Relaxed structures: InGaAlP3

Films of InGaAlP3 with (11-20) faces were cut to different thicknesses. Each has the bulk's composition, and bare surfaces. Indices refer to the conventional cell of the ordered crystal (P3m1). The in-plane lattice was held at the bulk's, and all atoms relaxed.

The (11-20) surface of InGaAlP3 (P3m1), 4.0 Å film, relaxed in PBEsol (VASP):
12
Lattice="9.7032 0 0 0 6.8518 0 0 0 14.9785" pbc="T T F"
P 5.402 1.019 6.137
P 2.329 3.258 6.398
P 8.871 5.47 6.352
Ga 3.338 1.302 7.158
In 6.549 5.918 7.206
Al 0.195 3.589 7.276
Al 0.195 0.163 7.702
In 6.549 2.492 7.773
Ga 3.338 4.728 7.821
P 8.871 2.044 8.627
P 2.329 6.684 8.581
P 5.402 4.444 8.841

The (11-20) surface of InGaAlP3 (P3m1), 5.9 Å film, relaxed in PBEsol (VASP):
18
Lattice="9.7032 0 0 0 6.8518 0 0 0 16.957" pbc="T T F"
P 5.516 1.213 6.15
P 2.426 3.406 6.37
P 9.054 5.685 6.359
In 6.577 5.879 6.746
Ga 3.32 1.316 6.888
Al 0.178 3.586 6.94
In 6.289 2.083 8.478
P 8.872 2.084 8.478
Ga 3.038 4.392 8.478
P 5.411 4.447 8.478
Al 9.653 6.639 8.478
P 2.348 6.703 8.478
Al 0.178 3.586 10.017
Ga 3.32 1.316 10.069
In 6.577 5.879 10.21
P 2.426 3.406 10.587
P 9.054 5.685 10.598
P 5.516 1.213 10.807

The (11-20) surface of InGaAlP3 (P3m1), 7.9 Å film, relaxed in PBEsol (VASP):
24
Lattice="9.7032 0 0 0 6.8518 0 0 0 18.9355" pbc="T T F"
P 5.486 1.196 6.08
P 2.447 3.419 6.405
P 9.049 5.68 6.355
In 6.594 5.937 6.84
Ga 3.347 1.345 6.988
Al 0.233 3.644 7.076
In 6.374 2.173 8.27
Ga 3.115 4.473 8.413
Al 9.679 6.716 8.379
P 8.923 2.14 8.548
P 5.465 4.495 8.532
P 2.359 6.745 8.531
P 5.465 1.07 10.403
P 2.359 3.319 10.405
P 8.923 5.565 10.387
Ga 3.115 1.047 10.523
Al 9.679 3.29 10.557
In 6.374 5.599 10.665
Al 0.233 0.218 11.859
Ga 3.347 4.771 11.948
In 6.594 2.511 12.095
P 2.447 6.844 12.531
P 9.049 2.254 12.58
P 5.486 4.622 12.855
